Relaxed structures: Sr2Sn2As3Cl3

Biaxial strain was applied to Sr2Sn2As3Cl3 in the (100) plane. Positive strain is tensile. Indices refer to the conventional cell of the ordered crystal (Cm). The atoms and the rest of the lattice relaxed, so that the only stress is the imposed one.

Sr2Sn2As3Cl3 (Cm), -0.75% biaxial strain in the (100) plane, relaxed in rev-vdW-DF2 (VASP):
{"group": "Cm", "cell": {"a": 15.72, "b": 4.244, "c": 8.93, "beta": 112.85}, "sites": [["As", "2a", 0.2321, 0, 0.5117], ["As", "2a", 0.3402, 0.5, 0.5281], ["As", "2a", 0.4729, 0, 0.4548], ["Cl", "2a", 0.1504, 0.5, 0.0253], ["Cl", "2a", 0.306, 0, 0.9421], ["Cl", "2a", 0.4948, 0.5, 0.0673], ["Sn", "2a", 0.0862, 0, 0.6469], ["Sn", "2a", 0.1188, 0.5, 0.324], ["Sr", "2a", 0.3455, 0.5, 0.1755], ["Sr", "2a", 0.4532, 0, 0.8243]]}

Sr2Sn2As3Cl3 (Cm), -1.5% biaxial strain in the (100) plane, relaxed in rev-vdW-DF2 (VASP):
{"group": "Cm", "cell": {"a": 15.773, "b": 4.212, "c": 8.862, "beta": 112.36}, "sites": [["As", "2a", 0.2319, 0, 0.5111], ["As", "2a", 0.3409, 0.5, 0.5292], ["As", "2a", 0.4724, 0, 0.4544], ["Cl", "2a", 0.1505, 0.5, 0.0251], ["Cl", "2a", 0.306, 0, 0.9398], ["Cl", "2a", 0.4949, 0.5, 0.0697], ["Sn", "2a", 0.0859, 0, 0.6471], ["Sn", "2a", 0.1188, 0.5, 0.3241], ["Sr", "2a", 0.3446, 0.5, 0.175], ["Sr", "2a", 0.4542, 0, 0.8245]]}

Sr2Sn2As3Cl3 (Cm), -2.25% biaxial strain in the (100) plane, relaxed in rev-vdW-DF2 (VASP) (doubtful):
{"group": "Cm", "cell": {"a": 15.827, "b": 4.18, "c": 8.795, "beta": 111.81}, "sites": [["As", "2a", 0.2317, 0, 0.5102], ["As", "2a", 0.3418, 0.5, 0.5303], ["As", "2a", 0.4718, 0, 0.4541], ["Cl", "2a", 0.1506, 0.5, 0.0249], ["Cl", "2a", 0.3059, 0, 0.9375], ["Cl", "2a", 0.4951, 0.5, 0.0721], ["Sn", "2a", 0.0856, 0, 0.6471], ["Sn", "2a", 0.1188, 0.5, 0.3245], ["Sr", "2a", 0.3434, 0.5, 0.1743], ["Sr", "2a", 0.4554, 0, 0.825]]}

Sr2Sn2As3Cl3 (Cm), -2.25% biaxial strain in the (100) plane, other dimensions held, relaxed in rev-vdW-DF2 (VASP):
{"group": "Cm", "cell": {"a": 15.613, "b": 4.18, "c": 8.795, "beta": 112.84}, "sites": [["As", "2a", 0.2314, 0, 0.5118], ["As", "2a", 0.3422, 0.5, 0.529], ["As", "2a", 0.4715, 0, 0.4552], ["Cl", "2a", 0.1504, 0.5, 0.0233], ["Cl", "2a", 0.3049, 0, 0.9381], ["Cl", "2a", 0.4956, 0.5, 0.0699], ["Sn", "2a", 0.0875, 0, 0.6513], ["Sn", "2a", 0.1178, 0.5, 0.3229], ["Sr", "2a", 0.3452, 0.5, 0.1759], ["Sr", "2a", 0.4535, 0, 0.8226]]}
